Relaxed structures: SnCuO2

One point defect at a time was put into SnCuO2: O vacancy (site 1 of 6); Cu vacancy (site 1 of 3); Cu vacancy (site 2 of 3). The perfect cell has 24 atoms. Its lattice was held, and the atoms relaxed.

A neutral O vacancy (site 1 of 6) in SnCuO2 (Pm), 24-atom cell, relaxed in PBE (VASP):
23
Lattice="-4.437 3.3531 -1.2044 4.437 3.3531 1.2044 1.6646 0 -10.58" pbc="T T T"
O 1.478 0.13 -10.367
O 1.478 3.223 -10.367
O 2.345 5.03 -8.586
Sn 0.81 3.44 -8.296
O -2.493 3.507 -7.79
Sn 5.247 3.266 -7.092
Cu 3.244 1.677 -6.819
Cu 3.224 5.03 -6.83
O 1.944 3.199 -6.586
O -0.924 1.677 -6.14
O -0.93 5.03 -5.959
Cu -2.179 3.361 -5.763
Cu 2.258 3.345 -4.559
Sn 0.111 1.677 -4.286
Sn 0.082 5.03 -4.15
O -1.237 3.305 -3.885
O 3.2 3.401 -2.681
O 0.175 1.677 -2.127
O -0.056 5.03 -1.974
Cu -1.227 3.251 -1.776
Cu 3.21 3.455 -0.572
Sn 1.218 1.677 -0.373
Sn 1.075 5.03 -0.183

A neutral Cu vacancy (site 1 of 3) in SnCuO2 (Pm), 24-atom cell, relaxed in PBE (VASP):
23
Lattice="-4.437 3.3531 -1.2044 4.437 3.3531 1.2044 1.6646 0 -10.58" pbc="T T T"
O 1.251 3.395 -10.518
O 5.688 3.311 -9.313
O 2.288 1.677 -8.655
O 2.268 5.03 -8.59
Sn 0.994 3.291 -8.15
O -2.533 3.153 -7.543
Sn 5.431 3.416 -6.946
Cu 3.236 5.03 -6.773
O 1.904 3.553 -6.338
O -0.65 1.677 -6.099
O -0.737 5.03 -6.105
Cu -2.006 3.45 -5.765
Cu 2.431 3.257 -4.561
Sn 0.238 5.03 -4.303
Sn 0.121 1.677 -4.183
O -1.217 3.375 -3.955
O 3.22 3.331 -2.751
O 0.059 5.03 -2.161
O -0.085 1.677 -2.089
Cu -1.32 3.435 -1.856
Cu 3.117 3.271 -0.652
Sn 0.911 1.677 -0.208
Sn 0.97 5.03 -0.239

A neutral Cu vacancy (site 2 of 3) in SnCuO2 (Pm), 24-atom cell, relaxed in PBE (VASP):
23
Lattice="-4.437 3.3531 -1.2044 4.437 3.3531 1.2044 1.6646 0 -10.58" pbc="T T T"
O 1.406 3.353 -10.449
O 5.683 3.353 -9.347
O 2.328 1.63 -8.585
O 2.328 5.076 -8.585
Sn 0.912 3.353 -8.191
O -2.57 3.353 -7.591
Sn 5.387 3.353 -7.039
Cu 3.187 1.75 -6.751
Cu 3.187 4.956 -6.751
O 1.983 3.353 -6.462
O -0.687 1.878 -6.159
O -0.687 4.828 -6.159
Cu -2.095 3.353 -5.745
Sn 0.02 1.594 -4.269
Sn 0.02 5.113 -4.269
O -1.244 3.353 -3.945
O 3.164 3.353 -2.586
O 0.083 1.774 -2.124
O 0.083 4.932 -2.124
Cu -1.264 3.353 -1.827
Cu 3.232 3.353 -0.616
Sn 1.035 1.656 -0.231
Sn 1.035 5.05 -0.231
